Relaxed structures: Pt3Zn3Sb2

In Pt3Zn3Sb2, every Sb atom was replaced by As or Bi. Each began in the structure of Pt3Zn3Sb2, and the atoms and the lattice relaxed within its symmetry.

Pt3Zn3As2 (Pmm2), held on the lattice of Pt3Zn3Sb2, relaxed in PBEsol (VASP):
{"group": "Pmm2", "cell": {"a": 4.843, "b": 6.164, "c": 4.539}, "sites": [["As", "1a", 0, 0, 0.4231], ["As", "1d", 0.5, 0.5, 0.67], ["Pt", "1c", 0.5, 0, 0.6234], ["Pt", "2g", 0, 0.2684, 0.8485], ["Zn", "1b", 0, 0.5, 0.3371], ["Zn", "2h", 0.5, 0.2238, 0.1247]]}
